Relaxed structures: Ca2AuGaO4

In Ca2AuGaO4, every Ca atom was replaced by Sr or Ba. Each began in the structure of Ca2AuGaO4, and the atoms and the lattice relaxed within its symmetry.

Sr2AuGaO4 (P4/mmm), held on the lattice of Ca2AuGaO4, relaxed in PBE (VASP):
{"group": "P4/mmm", "cell": {"a": 4.151, "c": 6.379}, "sites": [["Au", "1a", 0, 0, 0], ["Ga", "1b", 0, 0, 0.5], ["O", "2e", 0, 0.5, 0.5], ["O", "2f", 0, 0.5, 0], ["Sr", "2h", 0.5, 0.5, 0.2487]]}
